Relaxed structures: FeCoNi

In FeCoNi, every Ni atom was replaced by Pd or Pt. Each began in the structure of FeCoNi, and the atoms and the lattice relaxed within its symmetry.

FeCoNi (I4mm), spin-polarized, relaxed in r2SCAN (VASP):
{"group": "I4mm", "cell": {"a": 2.462, "c": 10.96}, "sites": [["Co", "2a", 0, 0, 0.3282], ["Fe", "2a", 0, 0, 0.0023], ["Ni", "2a", 0, 0, 0.6695]]}

FeCoPd (I4mm), spin-polarized, relaxed in PBEsol (VASP) (doubtful):
{"group": "I4mm", "cell": {"a": 2.722, "c": 9.965}, "sites": [["Co", "2a", 0, 0, 0.3471], ["Fe", "2a", 0, 0, 0.9859], ["Pd", "2a", 0, 0, 0.667]]}

FeCoPt (I4mm), held on the lattice of FeCoNi, spin-polarized, relaxed in PBEsol (VASP):
{"group": "I4mm", "cell": {"a": 2.454, "c": 10.623}, "sites": [["Co", "2a", 0, 0, 0.3436], ["Fe", "2a", 0, 0, 0.9897], ["Pt", "2a", 0, 0, 0.6667]]}
